Relaxed structures: MgCdRh8Zn4Si2

Shear strain was applied to MgCdRh8Zn4Si2 between [001] and [100]. The strain is the decrease of the right angle between them, in hundredths of a radian. Indices refer to the conventional cell of the ordered crystal (I4/mmm). On the tetragonal axes of the simpler crystal in which Cd and Mg aren't told apart, [001] is of the type <001> and [100] is of the type <110>. Only the atoms relaxed in the strained cells.

MgCdRh8Zn4Si2 (I4/mmm), +1.5% shear strain between [001] and [100], relaxed in r2SCAN:
{"group": "C2/m", "cell": {"a": 13.545, "b": 5.952, "c": 5.952, "beta": 115.2}, "sites": [["Cd", "2a", 0, 0, 0], ["Mg", "2d", 0, 0.5, 0.5], ["Rh", "8j", 0.1348, 0.2523, 0.386], ["Rh", "8j", 0.135, 0.2514, 0.8825], ["Si", "4i", 0.25, 0.5, 0.25], ["Zn", "2b", 0, 0.5, 0], ["Zn", "2c", 0, 0, 0.5], ["Zn", "4i", 0.2495, 0, 0.2498]]}

MgCdRh8Zn4Si2 (I4/mmm), +1.5% shear strain between [001] and [100], relaxed in PBEsol:
{"group": "C2/m", "cell": {"a": 13.501, "b": 5.929, "c": 5.929, "beta": 115.19}, "sites": [["Cd", "2a", 0, 0, 0], ["Mg", "2d", 0, 0.5, 0.5], ["Rh", "8j", 0.1347, 0.2518, 0.3856], ["Rh", "8j", 0.1349, 0.2511, 0.8828], ["Si", "4i", 0.25, 0.5, 0.25], ["Zn", "2b", 0, 0.5, 0], ["Zn", "2c", 0, 0, 0.5], ["Zn", "4i", 0.2498, 0, 0.2501]]}

MgCdRh8Zn4Si2 (I4/mmm), +1.5% shear strain between [001] and [100], relaxed in HSE06:
{"group": "C2/m", "cell": {"a": 13.541, "b": 5.949, "c": 5.949, "beta": 115.2}, "sites": [["Cd", "2a", 0, 0, 0], ["Mg", "2d", 0, 0.5, 0.5], ["Rh", "8j", 0.1352, 0.2526, 0.3865], ["Rh", "8j", 0.1354, 0.2515, 0.8825], ["Si", "4i", 0.25, 0.5, 0.25], ["Zn", "2b", 0, 0.5, 0], ["Zn", "2c", 0, 0, 0.5], ["Zn", "4i", 0.2491, 0, 0.2494]]}

MgCdRh8Zn4Si2 (I4/mmm), +3% shear strain between [001] and [100], relaxed in r2SCAN:
{"group": "C2/m", "cell": {"a": 13.465, "b": 5.952, "c": 5.952, "beta": 114.5}, "sites": [["Cd", "2a", 0, 0, 0], ["Mg", "2d", 0, 0.5, 0.5], ["Rh", "8j", 0.1347, 0.2527, 0.3853], ["Rh", "8j", 0.1351, 0.251, 0.8819], ["Si", "4i", 0.25, 0.5, 0.25], ["Zn", "2b", 0, 0.5, 0], ["Zn", "2c", 0, 0, 0.5], ["Zn", "4i", 0.2494, 0, 0.2501]]}

MgCdRh8Zn4Si2 (I4/mmm), +3% shear strain between [001] and [100], relaxed in PBEsol:
{"group": "C2/m", "cell": {"a": 13.422, "b": 5.929, "c": 5.93, "beta": 114.49}, "sites": [["Cd", "2a", 0, 0, 0], ["Mg", "2d", 0, 0.5, 0.5], ["Rh", "8j", 0.1346, 0.2522, 0.3849], ["Rh", "8j", 0.135, 0.2507, 0.8823], ["Si", "4i", 0.25, 0.5, 0.2501], ["Zn", "2b", 0, 0.5, 0], ["Zn", "2c", 0, 0, 0.5], ["Zn", "4i", 0.2497, 0, 0.2504]]}

MgCdRh8Zn4Si2 (I4/mmm), +3% shear strain between [001] and [100], relaxed in HSE06:
{"group": "C2/m", "cell": {"a": 13.461, "b": 5.949, "c": 5.95, "beta": 114.5}, "sites": [["Cd", "2a", 0, 0, 0], ["Mg", "2d", 0, 0.5, 0.5], ["Rh", "8j", 0.1351, 0.2532, 0.3857], ["Rh", "8j", 0.1354, 0.251, 0.8818], ["Si", "4i", 0.25, 0.5, 0.25], ["Zn", "2b", 0, 0.5, 0], ["Zn", "2c", 0, 0, 0.5], ["Zn", "4i", 0.2491, 0, 0.2497]]}

MgCdRh8Zn4Si2 (I4/mmm), +4.5% shear strain between [001] and [100], relaxed in r2SCAN:
{"group": "C2/m", "cell": {"a": 13.385, "b": 5.952, "c": 5.953, "beta": 113.8}, "sites": [["Cd", "2a", 0, 0, 0], ["Mg", "2d", 0, 0.5, 0.5], ["Rh", "8j", 0.1346, 0.2531, 0.3846], ["Rh", "8j", 0.1351, 0.2507, 0.8813], ["Si", "4i", 0.2499, 0.5, 0.25], ["Zn", "2b", 0, 0.5, 0], ["Zn", "2c", 0, 0, 0.5], ["Zn", "4i", 0.2494, 0, 0.2504]]}

MgCdRh8Zn4Si2 (I4/mmm), +4.5% shear strain between [001] and [100], relaxed in PBEsol:
{"group": "C2/m", "cell": {"a": 13.343, "b": 5.929, "c": 5.93, "beta": 113.78}, "sites": [["Cd", "2a", 0, 0, 0], ["Mg", "2d", 0, 0.5, 0.5], ["Rh", "8j", 0.1345, 0.2526, 0.3843], ["Rh", "8j", 0.135, 0.2503, 0.8818], ["Si", "4i", 0.2499, 0.5, 0.2501], ["Zn", "2b", 0, 0.5, 0], ["Zn", "2c", 0, 0, 0.5], ["Zn", "4i", 0.2497, 0, 0.2506]]}

MgCdRh8Zn4Si2 (I4/mmm), +4.5% shear strain between [001] and [100], relaxed in HSE06:
{"group": "C2/m", "cell": {"a": 13.382, "b": 5.949, "c": 5.951, "beta": 113.8}, "sites": [["Cd", "2a", 0, 0, 0], ["Mg", "2d", 0, 0.5, 0.5], ["Rh", "8j", 0.135, 0.2538, 0.3848], ["Rh", "8j", 0.1355, 0.2505, 0.881], ["Si", "4i", 0.2499, 0.5, 0.2499], ["Zn", "2b", 0, 0.5, 0], ["Zn", "2c", 0, 0, 0.5], ["Zn", "4i", 0.2491, 0, 0.25]]}
